Relaxed structures: CsHPtF6

One point defect at a time was put into CsHPtF6: F vacancy (site 3 of 3); F interstitial. The perfect cell has 36 atoms. Its lattice was held, and the atoms relaxed.

CsHPtF6 (C2), relaxed in r2SCAN:
{"group": "C2", "cell": {"a": 8.022, "b": 8.539, "c": 4.818, "beta": 115.41}, "sites": [["Cs", "2a", 0, 0.9929, 0], ["F", "4c", 0.0726, 0.6405, 0.7633], ["F", "4c", 0.0777, 0.3215, 0.802], ["F", "4c", 0.247, 0.4793, 0.3308], ["H", "2b", 0, 0.6334, 0.5], ["Pt", "2a", 0, 0.4773, 0]]}

A neutral F vacancy (site 3 of 3) in CsHPtF6 (C2), 36-atom cell, spin-polarized, relaxed in r2SCAN:
35
Lattice="-0.828 6.4981 5.4779 -6.1553 -1.4764 -5.8347 -6.0388 -5.1888 5.2423" pbc="T T T"
F -6.258 -2.302 -2.607
H -7.08 -2.742 -2.351
F -8.296 -3.387 -1.871
F -7.296 0.636 -1.809
Cs -4.828 -0.677 -0.497
Cs -9.469 -0.87 -0.402
Cs -6.987 4.897 -0.315
F -5.793 1.871 0.691
F -4.17 3.984 0.874
F -8.866 -3.954 0.982
F -7.045 -1.973 1.02
F -2.44 -1.329 1.274
F -1.652 2.309 1.38
F -11.322 -4.896 1.651
F -8.581 1.199 1.736
Pt -4.77 2.676 2.087
Pt -7.783 -3.191 2.336
F -9.253 -1.845 2.697
H -10.295 -2.283 2.925
F -4.675 -1.507 2.862
F -11.316 -2.636 3.242
H -5.603 -1.966 3.285
F -10.749 0.927 3.299
F -5.436 1.423 3.325
H -2.779 4.051 3.26
F -3.731 3.575 3.591
F -8.52 -4.384 3.673
F -6.598 -2.355 3.742
Cs -8.024 0.49 4.877
F -5.729 -0.987 6.341
F -4.848 3.02 6.415
F -7.239 2.046 7.477
Pt -6.446 -2.053 7.798
Pt -3.934 3.774 7.926
F -7.827 -0.634 8.166

A neutral F vacancy (site 3 of 3) in CsHPtF6 (C2), 36-atom cell, spin-polarized, relaxed in PBEsol:
35
Lattice="-0.8413 6.6023 5.5657 -6.213 -1.507 -5.9139 -6.0111 -5.1361 5.1841" pbc="T T T"
Cs -6.224 -1.483 -5.762
F -6.334 -2.229 -2.721
H -7.167 -2.693 -2.47
F -8.355 -3.335 -2.019
F -7.323 0.687 -1.774
Cs -4.832 -0.759 -0.606
Cs -9.499 -0.808 -0.424
F -5.718 1.7 0.762
F -4.286 3.993 0.842
F -8.866 -3.963 0.905
F -7.093 -1.945 0.91
F -2.413 -1.376 1.153
F -1.641 2.397 1.485
F -11.334 -4.724 1.605
F -8.616 1.273 1.763
Pt -4.817 2.673 2.087
Pt -7.79 -3.165 2.246
F -9.261 -1.832 2.63
F -4.655 -1.494 2.722
H -10.322 -2.226 2.883
F -1.832 4.633 3.045
F -11.375 -2.493 3.218
H -5.598 -1.944 3.153
F -10.791 1.076 3.32
H -2.827 4.146 3.254
F -5.361 1.451 3.426
F -3.876 3.715 3.51
F -8.479 -4.362 3.606
F -6.602 -2.301 3.627
Cs -8.075 0.618 4.871
F -5.762 -0.802 6.389
F -4.802 3.066 6.477
F -7.252 2.192 7.447
Pt -6.432 -1.89 7.852
Pt -3.918 3.894 7.964

A neutral F interstitial in CsHPtF6 (C2), 36-atom cell, spin-polarized, relaxed in r2SCAN:
37
Lattice="-0.828 6.4981 5.4779 -6.1553 -1.4764 -5.8347 -6.0388 -5.1888 5.2423" pbc="T T T"
F -8.471 -3.685 -2.151
F -7.36 0.65 -2.007
Cs -9.421 -1.105 -0.829
F -6.481 -3.006 -0.602
Cs -4.984 -0.44 -0.45
Cs -0.21 -0.069 0.074
F -4.233 3.7 0.703
F -6.277 2.03 0.896
F -9.007 -3.589 1.044
F -2.534 -1.755 1.026
F -7.256 -1.501 1.36
F -11.342 -4.688 1.517
F -8.808 0.807 1.578
F -3.927 1.208 1.919
F -6.516 -4.153 1.996
Pt -5.049 2.746 2.145
Pt -7.903 -2.951 2.444
F -6.193 4.257 2.438
F -4.741 -1.709 2.651
F -9.4 -1.703 2.966
H -10.415 -2.165 3.103
F -10.96 0.758 3.163
H -2.872 4.067 3.195
F -11.464 -2.588 3.335
H -5.668 -2.016 3.258
F -3.799 3.541 3.527
F -8.595 -4.339 3.607
F -5.914 1.818 3.618
F -6.614 -2.249 3.839
H -6.751 2.932 4.353
Cs -8.298 0.512 5.087
F -4.988 2.658 6.273
F -7.629 -2.621 6.408
F -5.748 -0.685 6.413
Pt -6.488 -1.893 7.731
Pt -4.086 3.471 7.731
F -7.938 -0.55 8.157

A neutral F interstitial in CsHPtF6 (C2), 36-atom cell, spin-polarized, relaxed in PBEsol:
37
Lattice="-0.8413 6.6023 5.5657 -6.213 -1.507 -5.9139 -6.0111 -5.1361 5.1841" pbc="T T T"
F -8.572 -3.567 -2.245
F -7.387 0.686 -1.997
Cs -9.49 -1.022 -0.842
F -6.421 -2.973 -0.717
Cs -5.029 -0.395 -0.457
Cs -0.239 -0.064 0.119
F -4.171 3.739 0.703
F -6.269 2.148 0.862
F -9.063 -3.547 0.985
F -2.571 -1.755 0.971
F -1.588 2.518 1.24
F -7.318 -1.483 1.261
F -11.382 -4.64 1.442
F -8.838 0.945 1.664
F -6.572 -4.129 1.908
F -3.988 1.239 1.938
Pt -5.043 2.828 2.136
Pt -7.944 -2.917 2.378
F -6.12 4.392 2.4
F -4.773 -1.696 2.575
F -9.41 -1.652 2.913
H -10.454 -2.09 2.999
F -11.53 -2.462 3.203
H -5.691 -2.008 3.18
F -10.998 0.905 3.243
H -2.868 4.108 3.197
F -3.801 3.568 3.539
F -8.603 -4.294 3.567
F -5.956 1.942 3.611
F -6.661 -2.231 3.766
H -6.707 3.036 4.321
Cs -8.365 0.722 5.065
F -5.783 -0.637 6.336
F -4.957 2.682 6.414
Pt -6.472 -1.81 7.708
Pt -4.096 3.613 7.831
F -7.91 -0.456 8.102
